Relaxed structures from a DFT study of Be on Si's site in SiO2 (P3221)

They can include metastable forms and reference structures, such as a clean host or a free molecule. Learned potentials proposed many of the starting structures, and made any amorphous part.

A periodic cell (BeO48Si23, net moment 2 μB), relaxed in HSE06:
72
Lattice="-4.9196 -8.521 0 -9.8392 0 0 0 0 -10.8317" pbc="T T T"
Si -8.573 -6.305 -10.789
Si -10.979 -2.003 -10.805
O -12.019 -5.946 -10.222
O -4.599 -1.722 -10.201
O -7.133 -6.042 -10.123
O -9.53 -1.777 -10.114
O -9.618 -6.804 -9.659
O -4.645 -6.765 -9.737
O -7.037 -2.493 -9.669
O -2.159 -2.484 -9.657
Si -6.068 -6.552 -9.026
Si -11.062 -6.442 -9.018
Si -8.482 -2.302 -9.007
Si -3.619 -2.243 -9.027
O -6.578 -7.941 -8.391
O -4.177 -3.625 -8.425
O -11.701 -7.707 -8.272
O -8.935 -3.682 -8.335
O -10.927 -5.276 -7.921
O -5.944 -5.467 -7.842
O -8.461 -1.181 -7.799
O -3.541 -1.153 -7.842
Si -5.037 -4.288 -7.234
Si -9.955 -4.229 -7.207
Be -7.575 -0.003 -7.21
Si -2.604 -0.001 -7.219
O -13.375 -7.334 -6.657
O -8.463 -7.367 -6.603
O -10.861 -3.05 -6.601
O -6.008 -3.234 -6.527
O -6.77 -0.799 -6.158
O -4.02 -4.838 -6.104
O -9.098 -4.897 -6.019
O -1.668 -0.582 -6.041
Si -8.538 -6.279 -5.416
Si -13.401 -6.224 -5.447
Si -6.138 -2.07 -5.424
Si -1.147 -1.969 -5.412
O -11.956 -6.03 -4.779
O -7.078 -6.038 -4.789
O -4.69 -1.726 -4.781
O -9.56 -1.758 -4.707
O -4.609 -6.749 -4.336
O -2.204 -2.485 -4.311
O -9.517 -6.798 -4.241
O -7.096 -2.576 -4.222
Si -3.647 -2.22 -3.651
Si -10.972 -6.538 -3.604
Si -6.055 -6.519 -3.643
Si -8.538 -2.283 -3.577
O -11.51 -7.917 -2.978
O -6.557 -7.887 -2.958
O -4.148 -3.604 -2.999
O -9.057 -3.659 -2.924
O -5.976 -5.39 -2.496
O -3.523 -1.117 -2.477
O -10.918 -5.42 -2.442
O -8.446 -1.158 -2.422
Si -12.44 -8.52 -1.806
Si -7.498 -8.52 -1.806
Si -9.99 -4.286 -1.773
Si -5.069 -4.236 -1.839
O -13.367 -7.361 -1.19
O -5.998 -3.099 -1.174
O -8.445 -7.403 -1.134
O -10.9 -3.132 -1.12
O -4.144 -4.862 -0.681
O -1.639 -0.632 -0.653
O -9.079 -4.92 -0.605
O -6.592 -0.603 -0.633
Si -3.623 -6.239 -0.033
Si -6.051 -1.983 -0.011

A periodic cell (BeO48Si23, charge -1, net moment 1 μB), relaxed in HSE06:
72
Lattice="-4.9196 -8.521 0 -9.8392 0 0 0 0 -10.8317" pbc="T T T"
Si -13.433 -6.263 -10.8
Si -8.558 -6.286 -10.802
Si -10.961 -1.997 -10.82
Si -6.097 -2.008 -10.802
O -11.993 -5.999 -10.154
O -7.096 -6.035 -10.172
O -9.522 -1.753 -10.177
O -4.631 -1.768 -10.178
O -9.559 -6.773 -9.654
O -4.636 -6.757 -9.678
O -7.108 -2.518 -9.676
O -2.165 -2.482 -9.688
Si -11.033 -6.613 -8.975
Si -6.076 -6.512 -9.017
Si -3.614 -2.255 -9.032
Si -8.543 -2.236 -8.954
O -9.088 -3.699 -8.471
O -11.571 -7.979 -8.425
O -6.599 -7.887 -8.37
O -4.105 -3.642 -8.382
O -6.001 -5.372 -7.878
O -3.538 -1.138 -7.871
O -10.921 -5.46 -7.83
O -8.507 -1.231 -7.761
Be -12.662 -8.438 -7.415
Si -9.975 -4.295 -7.272
Si -5.045 -4.255 -7.223
Si -2.598 -0.007 -7.218
O -13.434 -7.38 -6.6
O -10.897 -3.154 -6.596
O -5.973 -3.073 -6.62
O -8.445 -7.401 -6.549
O -9.011 -4.879 -6.105
O -1.689 -0.657 -6.063
O -4.16 -4.857 -6.031
O -6.533 -0.516 -5.996
Si -13.471 -6.302 -5.476
Si -8.536 -6.252 -5.424
Si -10.989 -2.037 -5.447
Si -6.048 -2.002 -5.434
O -12.042 -5.991 -4.761
O -4.61 -1.801 -4.758
O -7.097 -6.001 -4.747
O -9.581 -1.762 -4.736
O -9.564 -6.73 -4.28
O -2.162 -2.551 -4.293
O -7.113 -2.439 -4.319
O -4.623 -6.73 -4.247
Si -11.019 -6.483 -3.637
Si -6.064 -6.495 -3.61
Si -3.586 -2.283 -3.608
Si -8.548 -2.23 -3.61
O -11.496 -7.861 -2.949
O -6.587 -7.868 -2.95
O -9.003 -3.615 -2.934
O -4.114 -3.635 -2.927
O -10.91 -5.359 -2.482
O -8.445 -1.102 -2.469
O -3.494 -1.142 -2.474
O -6.008 -5.375 -2.446
Si -12.424 -8.502 -1.798
Si -7.506 -8.518 -1.798
Si -9.963 -4.256 -1.801
Si -5.058 -4.262 -1.779
O -10.895 -3.115 -1.155
O -13.36 -7.382 -1.132
O -8.462 -7.412 -1.131
O -5.993 -3.126 -1.138
O -9.046 -4.916 -0.66
O -6.57 -0.638 -0.669
O -1.645 -0.624 -0.654
O -4.127 -4.894 -0.632

A periodic cell (BeO48Si23, charge +3, net moment 1 μB), relaxed in DD-RSH-CAM:
72
Lattice="-4.9196 -8.521 0 -9.8392 0 0 0 0 -10.8317" pbc="T T T"
Si -3.742 -6.378 -10.817
Si -8.533 -6.203 -10.818
O -9.592 -2.11 -10.386
O -7.107 -2.882 -10.219
O -4.734 -1.831 -10.151
O -9.751 -6.607 -9.957
O -12.27 -6.188 -9.967
O -7.251 -5.842 -9.964
Si -8.603 -3.285 -9.999
O -4.905 -6.825 -9.84
O -2.243 -2.288 -9.59
Si -11.048 -6.534 -9.007
Si -6.142 -6.429 -8.959
Si -3.716 -2.19 -9.004
O -8.916 -3.817 -8.559
O -6.764 -7.737 -8.283
O -11.03 -7.87 -8.199
O -4.077 -3.517 -8.231
O -10.93 -5.289 -8.003
O -3.81 -0.954 -7.904
O -5.776 -5.412 -7.79
O -13.682 -8.405 -7.714
Si -9.893 -4.286 -7.368
Be -10.085 -8.427 -7.247
Si -2.676 0.001 -7.222
Si -4.987 -4.208 -7.127
O -8.55 -0.577 -6.805
O -10.657 -3.085 -6.649
O -8.74 -7.593 -6.496
O -6.024 -3.132 -6.544
O -8.987 -5.008 -6.264
O -1.797 -0.745 -6.168
O -6.058 -0.562 -6.022
O -4.068 -4.619 -5.875
Si -1.209 -2.071 -5.499
Si -8.651 -6.305 -5.444
Si -6.16 -2.107 -5.363
O -7.187 -6.205 -4.831
O -9.84 -1.684 -4.568
Si -3.706 -5.203 -4.465
O -2.355 -2.643 -4.518
O -7.399 -2.421 -4.469
O -4.854 -1.904 -4.495
O -9.692 -6.657 -4.313
O -12.045 -5.593 -4.259
O -4.68 -6.395 -4.096
Si -6.202 -6.467 -3.6
Si -3.608 -2.308 -3.624
Si -8.705 -2.171 -3.589
Si -10.973 -6.433 -3.412
O -4.035 -3.966 -3.226
O -6.568 -7.862 -2.95
O -11.546 -7.825 -2.944
O -9.159 -3.52 -2.84
O -6.226 -5.276 -2.503
O -3.379 -1.222 -2.487
O -8.428 -1.106 -2.465
O -10.578 -5.571 -2.115
Si -5.071 -4.369 -1.891
Si -12.435 -8.514 -1.808
Si -7.469 -8.507 -1.809
Si -10.025 -4.162 -1.689
O -5.609 -2.947 -1.493
O -8.288 -7.261 -1.156
O -13.382 -7.445 -1.136
O -11.178 -3.233 -1.107
O -4.196 -5.026 -0.761
O -6.562 -0.665 -0.722
O -1.666 -0.65 -0.669
O -8.967 -4.531 -0.385
Si -6.017 -2.053 -0.216
Si -1.286 -2.039 -0.011

A periodic cell (BeO48Si23, net moment 2 μB), relaxed in DD-RSH-CAM:
72
Lattice="-4.9196 -8.521 0 -9.8392 0 0 0 0 -10.8317" pbc="T T T"
Si -8.58 -6.321 -10.793
O -12.072 -5.98 -10.174
O -9.597 -1.83 -10.162
O -7.189 -6.033 -10.075
O -4.654 -1.731 -10.134
O -4.705 -6.742 -9.786
O -9.654 -6.777 -9.722
O -7.107 -2.462 -9.73
O -2.219 -2.484 -9.716
Si -8.534 -2.289 -9.091
Si -11.069 -6.486 -9.024
Si -6.083 -6.504 -9.033
Si -3.624 -2.214 -9.019
O -6.533 -7.865 -8.34
O -11.642 -7.731 -8.299
O -4.152 -3.55 -8.346
O -8.926 -3.558 -8.249
O -10.869 -5.259 -8.004
O -8.514 -1.059 -7.96
O -5.912 -5.392 -7.905
O -3.459 -1.101 -7.897
Be -12.284 -8.517 -7.214
Si -9.945 -4.252 -7.219
Si -5.027 -4.261 -7.225
Si -2.539 0.001 -7.221
O -13.44 -7.451 -6.489
O -8.38 -7.419 -6.544
O -5.955 -3.247 -6.454
O -10.833 -3.125 -6.539
O -4.016 -4.949 -6.183
O -9.079 -4.972 -6.098
O -6.726 -0.779 -6.127
O -1.614 -0.653 -6.1
Si -8.548 -6.307 -5.423
Si -3.62 -6.225 -5.353
Si -6.152 -2.032 -5.418
Si -1.164 -2.015 -5.409
O -12.031 -6.058 -4.715
O -7.144 -6.035 -4.725
O -9.625 -1.781 -4.656
O -4.737 -1.75 -4.718
O -2.27 -2.487 -4.367
O -9.579 -6.79 -4.31
O -4.682 -6.694 -4.285
O -7.154 -2.55 -4.273
Si -10.979 -6.537 -3.609
Si -6.109 -6.452 -3.595
Si -8.548 -2.257 -3.58
Si -3.662 -2.203 -3.648
O -11.488 -7.876 -2.931
O -6.559 -7.795 -2.881
O -9.048 -3.595 -2.878
O -4.114 -3.551 -2.929
O -10.862 -5.4 -2.504
O -5.988 -5.292 -2.52
O -8.407 -1.117 -2.471
O -3.483 -1.063 -2.547
Si -9.96 -4.303 -1.789
Si -5.038 -4.223 -1.822
Si -7.492 -0.002 -1.806
Si -2.564 -0.002 -1.806
O -8.399 -7.46 -1.063
O -13.328 -7.411 -1.14
O -10.907 -3.232 -1.091
O -5.935 -3.123 -1.107
O -9.039 -4.977 -0.682
O -4.127 -4.933 -0.734
O -1.637 -0.73 -0.733
O -6.564 -0.647 -0.683
Si -3.627 -6.27 -0.031
Si -11.025 -2.07 -0.017
Si -6.054 -1.985 -0.004

A periodic cell (BeO48Si23, charge -1, net moment 1 μB), relaxed in DD-RSH-CAM:
72
Lattice="-4.9196 -8.521 0 -9.8392 0 0 0 0 -10.8317" pbc="T T T"
Si -8.521 -6.319 -10.795
Si -6.096 -2.018 -10.815
O -12.021 -5.979 -10.168
O -7.122 -6.052 -10.084
O -9.63 -1.784 -10.119
O -4.689 -1.773 -10.127
O -4.656 -6.732 -9.752
O -9.598 -6.741 -9.723
O -7.158 -2.455 -9.709
O -2.251 -2.49 -9.737
Si -11.039 -6.56 -9.02
Si -6.033 -6.496 -9.002
Si -8.575 -2.27 -9.041
Si -3.645 -2.22 -9.012
O -11.558 -7.877 -8.415
O -6.506 -7.857 -8.324
O -8.996 -3.602 -8.307
O -4.123 -3.546 -8.292
O -10.863 -5.368 -7.941
O -5.906 -5.365 -7.895
O -8.579 -1.083 -7.896
O -3.469 -1.06 -7.944
Si -7.458 -8.512 -7.229
Be -12.345 -8.343 -7.17
Si -9.96 -4.296 -7.224
Si -5.029 -4.245 -7.169
O -13.343 -7.331 -6.58
O -8.361 -7.401 -6.546
O -10.859 -3.172 -6.545
O -6.008 -3.191 -6.514
O -6.699 -0.712 -6.169
O -9.042 -4.95 -6.1
O -1.665 -0.703 -6.109
O -4.109 -4.864 -6.039
Si -13.452 -6.285 -5.46
Si -6.174 -1.978 -5.468
Si -8.541 -6.295 -5.419
Si -1.197 -2.056 -5.422
O -12.063 -5.991 -4.692
O -7.149 -6.029 -4.701
O -9.668 -1.811 -4.661
O -4.751 -1.76 -4.74
O -2.295 -2.521 -4.365
O -9.6 -6.778 -4.335
O -4.663 -6.692 -4.296
O -7.169 -2.502 -4.311
Si -3.689 -2.21 -3.66
Si -11.008 -6.503 -3.637
Si -6.066 -6.467 -3.615
Si -8.556 -2.231 -3.605
O -11.481 -7.846 -2.925
O -6.545 -7.813 -2.905
O -9.017 -3.569 -2.873
O -4.156 -3.52 -2.888
O -3.498 -1.048 -2.577
O -10.818 -5.393 -2.503
O -5.974 -5.331 -2.498
O -8.428 -1.081 -2.504
Si -12.406 -8.519 -1.822
Si -9.911 -4.308 -1.789
Si -5.047 -4.25 -1.794
Si -2.555 -0.008 -1.835
O -8.367 -7.47 -1.059
O -13.305 -7.423 -1.106
O -10.852 -3.257 -1.053
O -5.977 -3.194 -1.05
O -1.637 -0.762 -0.772
O -8.958 -4.981 -0.71
O -4.098 -4.945 -0.724
O -6.565 -0.701 -0.729
Si -13.424 -6.273 -0.005
Si -11.027 -2.076 -0.009

A periodic cell (BeO48Si23, charge +1, atomic moments summing to 2.5 μB), relaxed in r2SCAN:
72
Lattice="-4.9196 -8.521 0 -9.8392 0 0 0 0 -10.8317" pbc="T T T"
Si -8.562 -6.281 -10.818
O -12.02 -6.038 -10.173
O -7.107 -6.03 -10.171
O -9.511 -1.782 -10.214
O -4.584 -1.739 -10.214
O -9.571 -6.806 -9.656
O -4.638 -6.793 -9.685
O -7.032 -2.503 -9.684
O -2.131 -2.484 -9.648
Si -8.5 -2.31 -9.081
Si -11.015 -6.507 -9.004
Si -6.089 -6.548 -9.029
Si -3.606 -2.253 -9.032
O -6.611 -7.933 -8.392
O -4.146 -3.648 -8.428
O -11.637 -7.827 -8.272
O -8.982 -3.654 -8.34
O -10.909 -5.359 -7.876
O -5.99 -5.438 -7.852
O -8.527 -1.165 -7.887
O -3.567 -1.161 -7.84
Si -5.055 -4.275 -7.256
Si -9.978 -4.24 -7.188
Be -7.585 -0.007 -7.229
Si -2.631 -0.002 -7.218
O -13.419 -7.38 -6.56
O -8.484 -7.359 -6.602
O -10.908 -3.072 -6.6
O -5.999 -3.135 -6.595
O -4.089 -4.846 -6.082
O -6.638 -0.653 -6.08
O -9.074 -4.868 -6.014
O -1.698 -0.591 -6.035
Si -8.53 -6.265 -5.415
Si -13.424 -6.212 -5.398
Si -6.046 -2.035 -5.419
Si -1.154 -1.974 -5.413
O -11.96 -6.005 -4.782
O -7.06 -6.026 -4.794
O -4.598 -1.785 -4.778
O -9.531 -1.737 -4.775
O -4.601 -6.756 -4.268
O -7.087 -2.46 -4.263
O -9.512 -6.781 -4.238
O -2.132 -2.507 -4.246
Si -10.971 -6.533 -3.605
Si -6.081 -6.53 -3.616
Si -8.556 -2.253 -3.598
Si -3.59 -2.275 -3.604
O -11.528 -7.918 -2.995
O -6.596 -7.912 -2.977
O -4.112 -3.667 -2.982
O -9.05 -3.648 -2.962
O -5.987 -5.409 -2.459
O -10.92 -5.42 -2.435
O -3.54 -1.161 -2.436
O -8.468 -1.15 -2.425
Si -12.452 -8.512 -1.807
Si -9.991 -4.267 -1.796
Si -5.058 -4.256 -1.811
Si -2.616 0.001 -1.806
O -13.387 -7.353 -1.191
O -8.48 -7.376 -1.172
O -10.924 -3.107 -1.169
O -5.989 -3.084 -1.205
O -9.087 -4.882 -0.605
O -4.153 -4.866 -0.62
O -6.599 -0.59 -0.628
O -1.671 -0.597 -0.633
Si -3.639 -6.262 -0.003
Si -6.04 -1.979 -0.028
Si -1.165 -1.988 -0.008
